Orthorhombic Ca2Pd2Si from first principles

Ca2Pd2Si was built from La2Pd2Si (Immm) by replacing La by Ca.

We optimised the atoms and lattice with plane-wave r2SCAN, keeping the symmetry. For comparison we relaxed it with PBEsol.

Computing times, on virtual CPUs of a shared AMD EPYC server
Method | k-points | One run
r2SCAN | 10×10×10 | 80 s on 1 CPU
PBEsol | 10×10×10 | 51 s on 1 CPU
r2SCAN+SOC | 10×10×10 | 2 min on 2 CPUs
HSE06 | 8×8×8 | 70 s on 6 CPUs
One run is the wall time to compute the 5-atom cell from scratch, at fixed geometry with those k-points, plus any analysis of its bands, orbitals and charges, which differs between methods.

The plasma energy is the unscreened one, from the bands' slopes on the Fermi surface, which was sampled on a fine grid of its own, and not on the k-mesh. It is not the plasmon's energy, which is shifted by transitions between bands. Among metals that have been measured, Drude fits to optical data mostly come within 10% of such values for simple and noble metals. They are up to about 40% lower for transition metals and their compounds, and lower still for strongly correlated ones. The mean over directions is a root mean square. The resistivity is only the part that phonons cause in a perfect, ordered crystal, by the Boltzmann equation with harmonic phonons and no thermal expansion. In tests, half of 74 compounds measured 1.1 to 2 times r2SCAN's value, or 1.2 to 2.1 times PBEsol's, in part from their defects. A quarter measured more, carbides often several times as much, and a few about a third less than was computed. The mean over directions is the inverse of the mean conductivity, and is near a polycrystal's value.

The crystal is orthorhombic (Immm). Its primitive cell in POSCAR format:
Ca2Pd2Si
1.0
-2.057 2.7993 4.5028
2.057 -2.7993 4.5028
2.057 2.7993 -4.5028
Si Pd Ca
1 2 2
Direct
0 0.5 0.5
0.2465 0 0.2465
0.7535 0 0.7535
0.3041 0.3041 0
0.6959 0.6959 0

At 0 K, r2SCAN finds no imaginary vibration in a supercell of 320 atoms.

Property | Method and value
Formation energy (eV/atom) | r2SCAN gives −0.793, PBEsol gives −0.775
Volume per atom (Å³) | r2SCAN gives 20.74, PBEsol gives 20.28
Resistivity from phonons at 300 K (mean over directions), in μΩ cm | r2SCAN gives 19.8, PBEsol gives 19.6
Drude plasma energy (mean over directions), in eV | r2SCAN gives 4.68, PBEsol gives 4.73

It has no band gap in r2SCAN. It has none in HSE06 either.